Relaxed structures: Cd2HgSSe2

Films of Cd2HgSSe2 with (11-20) faces were cut to different thicknesses. Each has the bulk's composition, and bare surfaces. Indices refer to the conventional cell of the ordered crystal (P3m1). The in-plane lattice was held at the bulk's, and all atoms relaxed.

Cd2HgSSe2 (P3m1), relaxed in HSE06 (our DFT code):
{"group": "P3m1", "cell": {"a": 4.291, "c": 10.516}, "sites": [["Cd", "1b", "1/3", "2/3", 0.6754], ["Cd", "1c", "2/3", "1/3", 0.3342], ["Hg", "1a", 0, 0, 0.9905], ["S", "1a", 0, 0, 0.7467], ["Se", "1b", "1/3", "2/3", 0.4219], ["Se", "1c", "2/3", "1/3", 0.0813]]}

The (11-20) surface of Cd2HgSSe2 (P3m1), 4.3 Å film, relaxed in HSE06 (our DFT code):
12
Lattice="10.5051 0 0 0 7.4314 0 0 0 15.1254" pbc="T T F"
Se 9.514 5.941 6.209
Se 5.999 1.1 6.25
S 2.494 3.567 6.455
Cd 3.606 1.478 7.196
Cd 7.134 6.385 7.18
Hg 0.142 3.824 7.253
Hg 0.142 0.108 7.872
Cd 7.134 2.67 7.946
Cd 3.606 5.194 7.93
S 2.494 7.283 8.671
Se 9.514 2.225 8.916
Se 5.999 4.815 8.875

The (11-20) surface of Cd2HgSSe2 (P3m1), 4.3 Å film, relaxed in PBEsol (our DFT code):
12
Lattice="10.422 0 0 0 7.3609 0 0 0 15.1254" pbc="T T F"
Se 5.948 1.087 6.242
Se 9.43 5.886 6.2
S 2.478 3.53 6.439
Cd 3.581 1.464 7.217
Cd 7.078 6.326 7.199
Hg 0.145 3.789 7.262
Hg 0.145 0.108 7.863
Cd 7.078 2.646 7.927
Cd 3.581 5.145 7.908
S 2.478 7.21 8.686
Se 9.43 2.206 8.925
Se 5.948 4.767 8.884

The (11-20) surface of Cd2HgSSe2 (P3m1), 4.3 Å film, relaxed in r2SCAN (our DFT code):
12
Lattice="10.5122 0 0 0 7.4248 0 0 0 15.1254" pbc="T T F"
Se 6 1.101 6.247
Se 9.511 5.921 6.192
S 2.496 3.568 6.443
Cd 3.613 1.488 7.211
Cd 7.145 6.388 7.191
Hg 0.144 3.809 7.273
Hg 0.144 0.096 7.852
Cd 7.145 2.676 7.935
Cd 3.613 5.2 7.914
S 2.496 7.28 8.682
Se 9.511 2.209 8.933
Se 6 4.813 8.878

The (11-20) surface of Cd2HgSSe2 (P3m1), 4.3 Å film, relaxed in LDA (CP2K):
12
Lattice="10.3453 0 0 0 7.3174 0 0 0 15.1254" pbc="T T F"
Se 5.908 1.087 6.234
Se 9.364 5.857 6.195
S 2.455 3.5 6.424
Cd 3.555 1.442 7.221
Cd 7.028 6.293 7.199
Hg 0.14 3.772 7.26
Hg 0.14 0.114 7.865
Cd 7.028 2.634 7.926
Cd 3.555 5.101 7.904
S 2.455 7.159 8.701
Se 9.364 2.198 8.93
Se 5.908 4.746 8.892

The (11-20) surface of Cd2HgSSe2 (P3m1), 6.4 Å film, relaxed in HSE06 (our DFT code):
18
Lattice="10.5051 0 0 0 7.4314 0 0 0 17.2507" pbc="T T F"
Se 6.06 1.236 6.3
Se 9.658 6.208 6.253
S 2.633 3.632 6.471
Cd 7.136 6.388 6.836
Cd 3.557 1.379 6.935
Hg 0.222 3.944 6.87
Cd 6.86 2.275 8.625
Se 9.539 2.348 8.625
Cd 3.352 4.821 8.625
Se 6.035 4.83 8.625
Hg 10.348 7.2 8.625
S 2.507 7.266 8.625
Cd 3.557 1.379 10.315
Hg 0.222 3.944 10.381
Cd 7.136 6.388 10.415
S 2.633 3.632 10.78
Se 6.06 1.236 10.951
Se 9.658 6.208 10.998

The (11-20) surface of Cd2HgSSe2 (P3m1), 6.4 Å film, relaxed in PBEsol (our DFT code):
18
Lattice="10.422 0 0 0 7.3609 0 0 0 17.2507" pbc="T T F"
Se 9.583 6.155 6.249
Se 6.014 1.236 6.303
S 2.626 3.604 6.472
Hg 0.228 3.909 6.918
Cd 7.093 6.345 6.891
Cd 3.541 1.376 6.993
Cd 6.785 2.234 8.625
Se 9.443 2.308 8.625
Cd 3.315 4.762 8.625
Se 5.976 4.771 8.625
Hg 10.246 7.102 8.625
S 2.469 7.18 8.625
Cd 3.541 1.376 10.257
Hg 0.228 3.909 10.333
Cd 7.093 6.345 10.36
S 2.626 3.604 10.779
Se 6.014 1.236 10.948
Se 9.583 6.155 11.002

The (11-20) surface of Cd2HgSSe2 (P3m1), 6.4 Å film, relaxed in r2SCAN (our DFT code):
18
Lattice="10.5122 0 0 0 7.4248 0 0 0 17.2507" pbc="T T F"
Se 9.663 6.205 6.232
Se 6.062 1.24 6.297
S 2.65 3.632 6.465
Hg 0.236 3.947 6.892
Cd 7.15 6.395 6.856
Cd 3.565 1.38 6.964
Cd 6.856 2.267 8.625
Se 9.534 2.338 8.625
Cd 3.353 4.816 8.625
Se 6.037 4.823 8.625
S 2.492 7.249 8.625
Hg 10.315 7.158 8.625
Cd 3.565 1.38 10.287
Hg 0.236 3.947 10.359
Cd 7.15 6.395 10.394
S 2.65 3.632 10.786
Se 6.062 1.24 10.953
Se 9.663 6.205 11.019

The (11-20) surface of Cd2HgSSe2 (P3m1), 6.4 Å film, relaxed in LDA (CP2K):
18
Lattice="10.3453 0 0 0 7.3174 0 0 0 17.2507" pbc="T T F"
Se 5.976 1.237 6.308
Se 9.519 6.12 6.257
S 2.608 3.594 6.471
Hg 0.224 3.88 6.947
Cd 7.043 6.308 6.901
Cd 3.515 1.371 7.004
Cd 6.732 2.219 8.625
Se 9.369 2.28 8.625
Cd 3.293 4.735 8.625
Se 5.931 4.738 8.625
Hg 10.166 7.048 8.625
S 2.434 7.134 8.625
Cd 3.515 1.371 10.247
Hg 0.224 3.88 10.304
Cd 7.043 6.308 10.349
S 2.608 3.594 10.78
Se 5.976 1.237 10.943
Se 9.519 6.12 10.994

The (11-20) surface of Cd2HgSSe2 (P3m1), 8.5 Å film, relaxed in HSE06 (our DFT code):
24
Lattice="10.5051 0 0 0 7.4314 0 0 0 19.3761" pbc="T T F"
Se 6.074 1.213 6.219
Se 9.609 6.099 6.15
S 2.601 3.647 6.477
Hg 0.199 3.92 7.044
Cd 7.153 6.415 6.972
Cd 3.64 1.468 7.061
Hg 0.016 7.397 8.208
Cd 6.954 2.38 8.395
Cd 3.361 4.906 8.511
Se 6.031 4.864 8.725
S 2.557 7.345 8.694
Se 9.583 2.366 8.79
Se 9.583 6.082 10.586
Se 6.031 1.148 10.652
S 2.557 3.629 10.683
Cd 3.361 1.19 10.865
Cd 6.954 6.096 10.981
Hg 0.016 3.682 11.168
Hg 0.199 0.205 12.333
Cd 3.64 5.184 12.315
Cd 7.153 2.7 12.404
S 2.601 7.363 12.899
Se 9.609 2.383 13.226
Se 6.074 4.929 13.157

The (11-20) surface of Cd2HgSSe2 (P3m1), 8.5 Å film, relaxed in PBEsol (our DFT code):
24
Lattice="10.422 0 0 0 7.3609 0 0 0 19.3761" pbc="T T F"
Se 6.026 1.204 6.235
Se 9.522 6.039 6.161
S 2.594 3.615 6.49
Cd 7.107 6.372 7.044
Cd 3.629 1.467 7.138
Hg 0.213 3.895 7.097
Hg 0.005 7.314 8.225
Cd 6.895 2.352 8.399
Cd 3.328 4.852 8.524
S 2.529 7.265 8.717
Se 9.497 2.343 8.822
Se 5.975 4.809 8.753
Se 5.975 1.129 10.623
Se 9.497 6.024 10.554
S 2.529 3.584 10.659
Cd 3.328 1.172 10.852
Cd 6.895 6.033 10.977
Hg 0.005 3.633 11.151
Cd 3.629 5.148 12.239
Hg 0.213 0.214 12.279
Cd 7.107 2.691 12.332
S 2.594 7.296 12.887
Se 6.026 4.884 13.141
Se 9.522 2.358 13.215

The (11-20) surface of Cd2HgSSe2 (P3m1), 8.5 Å film, relaxed in r2SCAN (our DFT code):
24
Lattice="10.5122 0 0 0 7.4248 0 0 0 19.3761" pbc="T T F"
Se 9.599 6.054 6.125
Se 6.088 1.21 6.218
S 2.602 3.651 6.479
Cd 7.167 6.416 7.012
Cd 3.669 1.491 7.096
Hg 0.201 3.904 7.11
Hg 0.019 7.419 8.12
Cd 6.965 2.375 8.393
Cd 3.351 4.91 8.515
Se 6.023 4.85 8.738
S 2.552 7.347 8.696
Se 9.582 2.346 8.846
Se 9.582 6.058 10.53
Se 6.023 1.138 10.638
S 2.552 3.634 10.68
Cd 3.351 1.198 10.861
Cd 6.965 6.087 10.983
Hg 0.019 3.707 11.256
Hg 0.201 0.191 12.266
Cd 3.669 5.203 12.28
Cd 7.167 2.704 12.364
S 2.602 7.363 12.898
Se 6.088 4.922 13.158
Se 9.599 2.342 13.251

The (11-20) surface of Cd2HgSSe2 (P3m1), 8.5 Å film, relaxed in LDA (CP2K):
24
Lattice="10.3453 0 0 0 7.3174 0 0 0 19.3761" pbc="T T F"
Se 5.981 1.202 6.24
Se 9.461 6.023 6.179
S 2.585 3.597 6.48
Cd 3.594 1.447 7.148
Hg 0.223 3.885 7.101
Cd 7.057 6.337 7.054
Hg 10.334 7.246 8.283
Cd 6.838 2.339 8.402
Cd 3.31 4.816 8.519
S 2.5 7.213 8.735
Se 9.427 2.334 8.809
Se 5.935 4.782 8.762
Se 5.935 1.123 10.614
S 2.5 3.554 10.641
Se 9.427 5.993 10.567
Cd 3.31 1.157 10.857
Cd 6.838 5.997 10.974
Hg 10.334 3.588 11.093
Cd 3.594 5.106 12.228
Hg 0.223 0.227 12.275
Cd 7.057 2.678 12.322
S 2.585 7.256 12.897
Se 5.981 4.861 13.136
Se 9.461 2.364 13.197

The (11-20) surface of Cd2HgSSe2 (P3m1), 10.6 Å film, relaxed in HSE06 (our DFT code):
30
Lattice="10.5051 0 0 0 7.4314 0 0 0 21.5015" pbc="T T F"
Se 6.079 1.265 6.245
Se 9.663 6.217 6.165
S 2.667 3.667 6.503
Hg 0.261 4.009 6.893
Cd 7.175 6.45 6.875
Cd 3.63 1.445 7.044
Hg 10.468 7.308 8.425
Cd 6.917 2.369 8.493
Se 9.579 2.391 8.588
Cd 3.378 4.875 8.609
Se 6.052 4.882 8.609
S 2.556 7.317 8.671
Cd 3.339 1.162 10.751
Se 6.029 1.197 10.751
Hg 0.012 3.647 10.751
S 2.6 3.635 10.751
Cd 6.982 6.138 10.751
Se 9.643 6.168 10.751
S 2.556 7.317 12.831
Se 9.579 2.391 12.913
Cd 3.378 4.875 12.892
Se 6.052 4.882 12.892
Cd 6.917 2.369 13.008
Hg 10.468 7.308 13.077
Cd 3.63 1.445 14.458
Hg 0.261 4.009 14.608
Cd 7.175 6.45 14.626
S 2.667 3.667 14.999
Se 6.079 1.265 15.256
Se 9.663 6.217 15.336

The (11-20) surface of Cd2HgSSe2 (P3m1), 10.6 Å film, relaxed in PBEsol (our DFT code):
30
Lattice="10.422 0 0 0 7.3609 0 0 0 21.5015" pbc="T T F"
Se 9.582 6.161 6.177
Se 6.031 1.26 6.273
S 2.664 3.634 6.53
Hg 0.273 3.983 6.957
Cd 7.133 6.408 6.953
Cd 3.619 1.441 7.134
Hg 10.375 7.23 8.433
Cd 6.852 2.336 8.514
Se 9.49 2.365 8.612
Cd 3.348 4.821 8.634
Se 5.997 4.828 8.636
S 2.524 7.233 8.701
Cd 3.307 1.145 10.751
Se 5.973 1.183 10.751
Hg 0.016 3.618 10.751
S 2.582 3.594 10.751
Cd 6.927 6.078 10.751
Se 9.562 6.118 10.751
S 2.524 7.233 12.801
Se 9.49 2.365 12.889
Cd 3.348 4.821 12.868
Se 5.997 4.828 12.865
Cd 6.852 2.336 12.988
Hg 10.375 7.23 13.068
Cd 3.619 1.441 14.368
Hg 0.273 3.983 14.544
Cd 7.133 6.408 14.549
S 2.664 3.634 14.971
Se 6.031 1.26 15.229
Se 9.582 6.161 15.324

The (11-20) surface of Cd2HgSSe2 (P3m1), 10.6 Å film, relaxed in r2SCAN (our DFT code):
30
Lattice="10.5122 0 0 0 7.4248 0 0 0 21.5015" pbc="T T F"
Se 9.664 6.209 6.142
Se 6.086 1.267 6.248
S 2.685 3.665 6.502
Hg 0.278 4.017 6.918
Cd 7.192 6.458 6.906
Cd 3.647 1.45 7.082
Hg 10.458 7.29 8.409
Cd 6.915 2.362 8.5
Se 9.575 2.387 8.592
Cd 3.38 4.869 8.615
Se 6.053 4.875 8.614
S 2.549 7.301 8.676
Cd 3.33 1.153 10.751
Se 6.021 1.193 10.751
Hg 0.015 3.646 10.751
S 2.608 3.626 10.751
Cd 6.986 6.133 10.751
Se 9.644 6.169 10.751
S 2.549 7.301 12.825
Se 9.575 2.387 12.91
Cd 3.38 4.869 12.886
Se 6.053 4.875 12.887
Cd 6.915 2.362 13.002
Hg 10.458 7.29 13.093
Cd 3.647 1.45 14.419
Hg 0.278 4.017 14.583
Cd 7.192 6.458 14.596
S 2.685 3.665 14.999
Se 6.086 1.267 15.254
Se 9.664 6.209 15.359

The (11-20) surface of Cd2HgSSe2 (P3m1), 10.6 Å film, relaxed in LDA (CP2K):
30
Lattice="10.3453 0 0 0 7.3174 0 0 0 21.5015" pbc="T T F"
Se 9.52 6.125 6.2
Se 5.997 1.265 6.288
S 2.643 3.627 6.535
Hg 0.266 3.952 7.003
Cd 7.084 6.374 6.972
Cd 3.592 1.438 7.143
Cd 6.799 2.322 8.532
Hg 10.292 7.176 8.456
Se 9.417 2.339 8.636
Cd 3.326 4.794 8.64
Se 5.954 4.798 8.648
S 2.496 7.191 8.71
Cd 3.285 1.137 10.751
Se 5.93 1.173 10.751
Hg 0.019 3.591 10.751
S 2.561 3.575 10.751
Cd 6.876 6.039 10.751
Se 9.493 6.074 10.751
S 2.496 7.191 12.792
Se 9.417 2.339 12.866
Cd 3.326 4.794 12.862
Se 5.954 4.798 12.853
Cd 6.799 2.322 12.97
Hg 10.292 7.176 13.045
Cd 3.592 1.438 14.358
Hg 0.266 3.952 14.499
Cd 7.084 6.374 14.53
S 2.643 3.627 14.967
Se 5.997 1.265 15.213
Se 9.52 6.125 15.302
